Computed properties of Al3Ga5P3As4Sb (Pm)

This crystal was derived from Ga8P3As4Sb (Pm; itself made from Ga2PAs by substitution) by replacing 37.5% of the Ga by Al in an ordered pattern.

Method
HSE06: hybrid DFT (our DFT code), gave the structure
G0W0@r2SCAN: many-body GW (VASP), at the HSE06 geometry

Computing times, on virtual CPUs of a shared AMD EPYC server
Method | k-points | One run
HSE06 (our DFT code) | 3×5×2 | 2 min on 2 CPUs
r2SCAN (our DFT code) | 4×6×2 | 1.9 min on 1 CPU
LAK (VASP) | 4×6×2 | not given
G0W0@r2SCAN (VASP) | 2×4×1 | not given
One run is the wall time to compute the 16-atom cell from scratch, at fixed geometry with those k-points, plus any analysis of its bands, orbitals and charges, which differs between methods. Semilocal runs correct the energies, forces and stresses of HSE06 (our DFT code) for a coarse k-mesh, and a single run's time leaves them out.

The G0W0@r2SCAN k-mesh misses a band edge, which was reached by a step of 0.41 eV along the r2SCAN bands. Spin-orbit coupling is left out of the properties listed below, though the crystal holds Sb. The formation energy's elemental references include orthorhombic P. The HSE06 k-mesh is coarse, which can put its gap about 0.05 eV off.

Structure
Monoclinic, Pm (No. 6), with a = 6.935 Å, b = 4.003 Å, c = 13.280 Å, β = 100.1°
P 1a (0.687, 0, 0.0622), 1b (0.188, 1/2, 0.0630), 1b (0.686, 1/2, 0.5617)
Ga 1a (0.000, 0, 0.0058), 1b (0.977, 1/2, 0.4931), 1b (0.249, 1/2, 0.2462), 1b (0.504, 1/2, 0.0065), 1b (0.750, 1/2, 0.7470)
Al 1a (0.253, 0, 0.7624), 1a (0.520, 0, 0.4972), 1a (0.748, 0, 0.2419)
As 1a (0.441, 0, 0.3089), 1a (0.935, 0, 0.8165), 1b (0.443, 1/2, 0.8188), 1b (0.931, 1/2, 0.3056)
Sb 1a (0.188, 0, 0.5632)

Stability
At 0 K, HSE06 finds no imaginary vibration at the zone centre. Its HSE06 energy of mixing from Ga8P3As4Sb and Al8P3As4Sb in the Pm structure is +7 meV/atom.

Properties
Method | Band gap (eV) | Formation energy (eV/atom) | Volume per atom (Å³)
HSE06 | 1.27 | −0.485 | 22.69
G0W0@r2SCAN | 1.39 | n/a | n/a

In HSE06 the gap is direct. PBEsol in our DFT code disagrees on the band gap, giving 0.47 eV. Local-orbital PBEsol+D3 in the program GPAW disagrees on the band gap, giving 0.48 eV.